Relaxed structures: CsO4Cl

In CsO4Cl, every Cl atom was replaced by Br or I. Each began in the structure of CsO4Cl, and the atoms and the lattice relaxed within its symmetry.

CsO4Cl (F-43m), relaxed in HSE06 (VASP):
{"group": "F-43m", "cell": {"a": 7.994}, "sites": [["Cl", "4b", 0, 0, 0.5], ["Cs", "4a", 0, 0, 0], ["O", "16e", 0.1035, 0.1035, 0.3965]]}

CsO4Cl (F-43m), relaxed in PBEsol+D3(BJ) (Quantum ESPRESSO):
{"group": "F-43m", "cell": {"a": 7.707}, "sites": [["Cl", "4b", 0, 0, 0.5], ["Cs", "4a", 0, 0, 0], ["O", "16e", 0.1089, 0.1089, 0.3911]]}

CsO4Cl (F-43m), relaxed in r2SCAN-L (VASP):
{"group": "F-43m", "cell": {"a": 7.825}, "sites": [["Cl", "4b", 0, 0, 0.5], ["Cs", "4a", 0, 0, 0], ["O", "16e", 0.108, 0.108, 0.392]]}

CsO4Cl (F-43m), relaxed in LDA (SIESTA):
{"group": "F-43m", "cell": {"a": 7.49}, "sites": [["Cl", "4b", 0, 0, 0.5], ["Cs", "4a", 0, 0, 0], ["O", "16e", 0.1134, 0.1134, 0.3866]]}

CsO4Br (F-43m), unstable to distortion according to a learned potential, relaxed in PBEsol (VASP):
{"group": "F-43m", "cell": {"a": 8.12}, "sites": [["Br", "4b", 0, 0, 0.5], ["Cs", "4a", 0, 0, 0], ["O", "16e", 0.1169, 0.1169, 0.3831]]}

CsO4Br (F-43m), unstable to distortion according to a learned potential, relaxed in r2SCAN (VASP):
{"group": "F-43m", "cell": {"a": 8.137}, "sites": [["Br", "4b", 0, 0, 0.5], ["Cs", "4a", 0, 0, 0], ["O", "16e", 0.116, 0.116, 0.384]]}

CsO4Br (F-43m), unstable to distortion according to a learned potential, relaxed in PBEsol+D3(BJ) (Quantum ESPRESSO):
{"group": "F-43m", "cell": {"a": 7.957}, "sites": [["Br", "4b", 0, 0, 0.5], ["Cs", "4a", 0, 0, 0], ["O", "16e", 0.1185, 0.1185, 0.3815]]}

CsO4Br (F-43m), unstable to distortion according to a learned potential, relaxed in r2SCAN-L (VASP):
{"group": "F-43m", "cell": {"a": 8.095}, "sites": [["Br", "4b", 0, 0, 0.5], ["Cs", "4a", 0, 0, 0], ["O", "16e", 0.1177, 0.1177, 0.3823]]}

CsO4Br (F-43m), unstable to distortion according to a learned potential, relaxed in LDA (SIESTA):
{"group": "F-43m", "cell": {"a": 7.729}, "sites": [["Br", "4b", 0, 0, 0.5], ["Cs", "4a", 0, 0, 0], ["O", "16e", 0.1233, 0.1233, 0.3767]]}

CsO4I (F-43m), unstable to distortion according to a learned potential, relaxed in PBEsol (VASP):
{"group": "F-43m", "cell": {"a": 8.424}, "sites": [["Cs", "4a", 0, 0, 0], ["I", "4b", 0, 0, 0.5], ["O", "16e", 0.1228, 0.1228, 0.3772]]}

CsO4I (F-43m), unstable to distortion according to a learned potential, relaxed in r2SCAN (VASP):
{"group": "F-43m", "cell": {"a": 8.426}, "sites": [["Cs", "4a", 0, 0, 0], ["I", "4b", 0, 0, 0.5], ["O", "16e", 0.1219, 0.1219, 0.3781]]}

CsO4I (F-43m), unstable to distortion according to a learned potential, relaxed in PBEsol+D3(BJ) (Quantum ESPRESSO):
{"group": "F-43m", "cell": {"a": 8.249}, "sites": [["Cs", "4a", 0, 0, 0], ["I", "4b", 0, 0, 0.5], ["O", "16e", 0.1263, 0.1263, 0.3737]]}

CsO4I (F-43m), unstable to distortion according to a learned potential, relaxed in r2SCAN-L (VASP):
{"group": "F-43m", "cell": {"a": 8.371}, "sites": [["Cs", "4a", 0, 0, 0], ["I", "4b", 0, 0, 0.5], ["O", "16e", 0.1234, 0.1234, 0.3766]]}

CsO4I (F-43m), unstable to distortion according to a learned potential, relaxed in LDA (SIESTA):
{"group": "F-43m", "cell": {"a": 8.047}, "sites": [["Cs", "4a", 0, 0, 0], ["I", "4b", 0, 0, 0.5], ["O", "16e", 0.1314, 0.1314, 0.3686]]}

CsO4Br (F-43m), held on the lattice of CsO4Cl, relaxed in HSE06 (VASP):
{"group": "F-43m", "cell": {"a": 7.997}, "sites": [["Br", "4b", 0, 0, 0.5], ["Cs", "4a", 0, 0, 0], ["O", "16e", 0.1166, 0.1166, 0.3834]]}

CsO4Br (F-43m), held on the lattice of CsO4Cl, relaxed in PBEsol (VASP):
{"group": "F-43m", "cell": {"a": 7.852}, "sites": [["Br", "4b", 0, 0, 0.5], ["Cs", "4a", 0, 0, 0], ["O", "16e", 0.1206, 0.1206, 0.3794]]}

CsO4Br (F-43m), held on the lattice of CsO4Cl, relaxed in r2SCAN (VASP):
{"group": "F-43m", "cell": {"a": 7.865}, "sites": [["Br", "4b", 0, 0, 0.5], ["Cs", "4a", 0, 0, 0], ["O", "16e", 0.1198, 0.1198, 0.3802]]}

CsO4Br (F-43m), held on the lattice of CsO4Cl, relaxed in PBEsol+D3(BJ) (Quantum ESPRESSO):
{"group": "F-43m", "cell": {"a": 7.708}, "sites": [["Br", "4b", 0, 0, 0.5], ["Cs", "4a", 0, 0, 0], ["O", "16e", 0.1221, 0.1221, 0.3779]]}

CsO4Br (F-43m), held on the lattice of CsO4Cl, relaxed in r2SCAN-L (VASP):
{"group": "F-43m", "cell": {"a": 7.825}, "sites": [["Br", "4b", 0, 0, 0.5], ["Cs", "4a", 0, 0, 0], ["O", "16e", 0.1214, 0.1214, 0.3786]]}

CsO4Br (F-43m), held on the lattice of CsO4Cl, relaxed in LDA (SIESTA):
{"group": "F-43m", "cell": {"a": 7.489}, "sites": [["Br", "4b", 0, 0, 0.5], ["Cs", "4a", 0, 0, 0], ["O", "16e", 0.1268, 0.1268, 0.3732]]}
